Computed properties of IrNi4Ag (P3m1)

This crystal was derived from IrCo4Ag (P3m1; itself made from Co by substitution) by replacing Co by Ni.

The geometry is from r2SCAN (our DFT code, 500 eV cutoff) under symmetry constraints. Values from the hybrid HSE06 (our DFT code) and PBEsol (our DFT code) follow a separate relaxation.

Computing times, on virtual CPUs of a shared AMD EPYC server
Method | k-points | One run
r2SCAN (our DFT code) | 17×17×3 | 2.7 min on 1 CPU
PBEsol (our DFT code) | 17×17×3 | 1.8 min on 1 CPU
TPSS (VASP) | 17×17×3 | not given
HSE06 (our DFT code) | 14×14×3 | 54 s on 12 CPUs
HISS (our DFT code) | 14×14×3 | 73 s on 12 CPUs
PBEsol+DMFT (w2dynamics) | 22×22×4 | not given
One run is the wall time to compute the 6-atom cell from scratch, at fixed geometry with those k-points, plus any analysis of its bands, orbitals and charges, which differs between methods. DMFT's k-points and times are for primitive cells, which can have fewer atoms, and one run covers its bands and all the iterations of its loop.

r2SCAN tends to overstate a metal's moments. HSE06 tends to make a metal's bands too wide and its moments too large, so a GGA is often nearer to measurement. The density of states is a broadened average over interpolated bands, and can be 20% or more from the value at the Fermi level itself. Bulk IrNi4Ag was computed with parallel spins. At its relaxed geometry under PBEsol, one antiparallel start ends within 15 meV per magnetic atom, so the true order is left open. That test may not hold for r2SCAN, which finds much larger moments.

The crystal is trigonal (P3m1). Its primitive cell in extended XYZ format, in Å:
6
Lattice="2.6339 0 0 -1.317 2.281 0 0 0 12.6015" pbc="T T T"
Ni 0 1.521 5.569
Ni 1.317 0.76 7.463
Ni 0 1.521 9.378
Ni 1.317 0.76 11.331
Ag 1.317 0.76 3.297
Ir 0 1.521 0.767

At 0 K, PBEsol finds no imaginary vibration at the zone centre. In r2SCAN it is unstable against its elements.

Formation energy (eV/atom): r2SCAN gives 0.201, HSE06 gives 0.044, PBEsol gives 0.204
Spin moment per atom (μB): r2SCAN gives 0.63, HSE06 gives 0.74, PBEsol gives 0.48
Volume per atom (Å³): r2SCAN gives 12.62, HSE06 gives 13.10, PBEsol gives 12.32
Bulk modulus (GPa): r2SCAN gives 189, PBEsol gives 217
Density of states at E_F (states/eV per atom): r2SCAN gives 0.88, HSE06 gives 0.30, PBEsol gives 1.61

It has no band gap in r2SCAN, and the states at the Fermi level are mainly Ni d. It has none in HSE06 or HISS either. mBEEF in the program VASP has no result, as its relaxation didn't settle in 14 steps. Dynamical mean-field theory (PBEsol+DMFT in w2dynamics; U = 8.5 eV and J = 0.93 eV on Ni d) describes the paramagnet at 600 K. Such results depend on U and J. The paramagnet is a Fermi liquid. It has a mass enhancement of 2.4 and no large unscreened d moment.